Relaxed structures: Zr3Ru3Ge2Si

In Zr3Ru3Ge2Si, every Ru atom was replaced by Ni, Mo or Pt. Each began in the structure of Zr3Ru3Ge2Si, and the atoms and the lattice relaxed within its symmetry.

Zr3Ru3Ge2Si (P-62m), unstable to distortion according to a learned potential, relaxed in r2SCAN+rVV10:
{"group": "P-62m", "cell": {"a": 6.753, "c": 3.674}, "sites": [["Ge", "2d", "1/3", "2/3", 0.5], ["Ru", "3g", 0, 0.24, 0.5], ["Si", "1a", 0, 0, 0], ["Zr", "3f", 0, 0.5906, 0]]}

Zr3Ni3Ge2Si (P-62m), relaxed in PBEsol:
{"group": "P-62m", "cell": {"a": 6.416, "c": 3.788}, "sites": [["Ge", "2d", "1/3", "2/3", 0.5], ["Ni", "3g", 0, 0.2378, 0.5], ["Si", "1a", 0, 0, 0], ["Zr", "3f", 0, 0.5847, 0]]}

Zr3Ni3Ge2Si (P-62m), relaxed in r2SCAN+rVV10:
{"group": "P-62m", "cell": {"a": 6.44, "c": 3.806}, "sites": [["Ge", "2d", "1/3", "2/3", 0.5], ["Ni", "3g", 0, 0.2377, 0.5], ["Si", "1a", 0, 0, 0], ["Zr", "3f", 0, 0.5849, 0]]}

Zr3Ni3Ge2Si (P-62m), relaxed in HSE06:
{"group": "P-62m", "cell": {"a": 6.485, "c": 3.775}, "sites": [["Ge", "2d", "1/3", "2/3", 0.5], ["Ni", "3g", 0, 0.2424, 0.5], ["Si", "1a", 0, 0, 0], ["Zr", "3f", 0, 0.5859, 0]]}

Zr3Mo3Ge2Si (P-62m), relaxed in PBEsol:
{"group": "P-62m", "cell": {"a": 7.093, "c": 3.468}, "sites": [["Ge", "2d", "1/3", "2/3", 0.5], ["Mo", "3g", 0, 0.253, 0.5], ["Si", "1a", 0, 0, 0], ["Zr", "3f", 0, 0.6063, 0]]}

Zr3Mo3Ge2Si (P-62m), relaxed in r2SCAN+rVV10:
{"group": "P-62m", "cell": {"a": 7.13, "c": 3.487}, "sites": [["Ge", "2d", "1/3", "2/3", 0.5], ["Mo", "3g", 0, 0.2527, 0.5], ["Si", "1a", 0, 0, 0], ["Zr", "3f", 0, 0.6076, 0]]}

Zr3Mo3Ge2Si (P-62m), relaxed in HSE06:
{"group": "P-62m", "cell": {"a": 7.163, "c": 3.448}, "sites": [["Ge", "2d", "1/3", "2/3", 0.5], ["Mo", "3g", 0, 0.2535, 0.5], ["Si", "1a", 0, 0, 0], ["Zr", "3f", 0, 0.6155, 0]]}

Zr3Pt3Ge2Si (P-62m), relaxed in PBEsol:
{"group": "P-62m", "cell": {"a": 6.665, "c": 3.873}, "sites": [["Ge", "2d", "1/3", "2/3", 0.5], ["Pt", "3g", 0, 0.25, 0.5], ["Si", "1a", 0, 0, 0], ["Zr", "3f", 0, 0.5884, 0]]}

Zr3Pt3Ge2Si (P-62m), relaxed in r2SCAN+rVV10:
{"group": "P-62m", "cell": {"a": 6.681, "c": 3.895}, "sites": [["Ge", "2d", "1/3", "2/3", 0.5], ["Pt", "3g", 0, 0.251, 0.5], ["Si", "1a", 0, 0, 0], ["Zr", "3f", 0, 0.5886, 0]]}

Zr3Pt3Ge2Si (P-62m), relaxed in HSE06:
{"group": "P-62m", "cell": {"a": 6.693, "c": 3.889}, "sites": [["Ge", "2d", "1/3", "2/3", 0.5], ["Pt", "3g", 0, 0.2523, 0.5], ["Si", "1a", 0, 0, 0], ["Zr", "3f", 0, 0.5888, 0]]}

Zr3Mo3Ge2Si (P-62m), held on the lattice of Zr3Ru3Ge2Si, relaxed in r2SCAN:
{"group": "P-62m", "cell": {"a": 6.77, "c": 3.684}, "sites": [["Ge", "2d", "1/3", "2/3", 0.5], ["Mo", "3g", 0, 0.248, 0.5], ["Si", "1a", 0, 0, 0], ["Zr", "3f", 0, 0.5954, 0]]}

Zr3Mo3Ge2Si (P-62m), held on the lattice of Zr3Ru3Ge2Si, relaxed in PBEsol:
{"group": "P-62m", "cell": {"a": 6.723, "c": 3.663}, "sites": [["Ge", "2d", "1/3", "2/3", 0.5], ["Mo", "3g", 0, 0.2481, 0.5], ["Si", "1a", 0, 0, 0], ["Zr", "3f", 0, 0.594, 0]]}

Zr3Mo3Ge2Si (P-62m), held on the lattice of Zr3Ru3Ge2Si, relaxed in r2SCAN+rVV10:
{"group": "P-62m", "cell": {"a": 6.754, "c": 3.674}, "sites": [["Ge", "2d", "1/3", "2/3", 0.5], ["Mo", "3g", 0, 0.2482, 0.5], ["Si", "1a", 0, 0, 0], ["Zr", "3f", 0, 0.595, 0]]}

Zr3Mo3Ge2Si (P-62m), held on the lattice of Zr3Ru3Ge2Si, relaxed in HSE06:
{"group": "P-62m", "cell": {"a": 6.752, "c": 3.657}, "sites": [["Ge", "2d", "1/3", "2/3", 0.5], ["Mo", "3g", 0, 0.2489, 0.5], ["Si", "1a", 0, 0, 0], ["Zr", "3f", 0, 0.5986, 0]]}
